Zr4Ti4Zn4GaSi3 (I222)

This crystal was built from ZrTiZnGa (I-4m2) by replacing 75% of the Ga by Si in an ordered pattern.

How was it computed?
The geometry is from PBEsol (VASP, 450 eV cutoff) under symmetry constraints. Values from the machine-learned potential PET-MAD-S 1.6 follow a separate relaxation.

Computing times, on virtual CPUs of a shared AMD EPYC server
Method | k-points | One run
PBEsol (VASP) | 6×6×6 | 2.7 min on 6 CPUs
PET-MAD-S 1.6 | n/a | under 1 s on 1 CPU
One run is the wall time to compute the 16-atom cell from scratch, at fixed geometry with those k-points, plus any analysis of its bands, orbitals and charges, which differs between methods.

The density of states is a broadened average over interpolated bands, and can be 20% or more from the value at the Fermi level itself.

Where are the atoms?
The crystal is orthorhombic (I222). Its primitive cell in fractional coordinates:
a, b, c = 5.768, 7.52, 7.52 Å; α, β, γ = 118.27°, 112.55°, 67.45°
Ti 0.0016 0.5051 0.5063
Ti 0.2484 0.7563 0.2551
Ti 0.4996 0.9937 0.9949
Ti 0.7504 0.2449 0.7437
Zn 0.125 0.375 0.125
Zn 0.3809 0.6191 0.8809
Zn 0.625 0.875 0.625
Zn 0.8691 0.1309 0.3691
Ga 0.625 0.375 0.125
Si 0.8787 0.6213 0.8787
Si 0.125 0.875 0.625
Si 0.3713 0.1287 0.3713
Zr 0.002 0.9945 0.9956
Zr 0.248 0.2456 0.7445
Zr 0.4991 0.5044 0.5055
Zr 0.7509 0.7555 0.2544

What is known of its stability?
At 0 K, PET-MAD-S 1.6 finds no imaginary vibration in a supercell of 32 atoms. Its PBEsol energy of mixing from ZrTiZnGa and ZrTiZnSi in the I-4m2 structure is −4 meV/atom.

What does the calculation predict?
Property | Method and value
Formation energy (eV/atom) | PBEsol gives −0.452, PET-MAD-S 1.6 gives −0.467
Volume per atom (Å³) | PBEsol gives 16.06, PET-MAD-S 1.6 gives 16.51
Bulk modulus (GPa) | PET-MAD-S 1.6 gives 116
Density of states within 0.4 eV of E_F (states/eV per atom) | PBEsol gives 0.71

It has no band gap in PBEsol, and the states at the Fermi level are mainly Ti d and Zr d.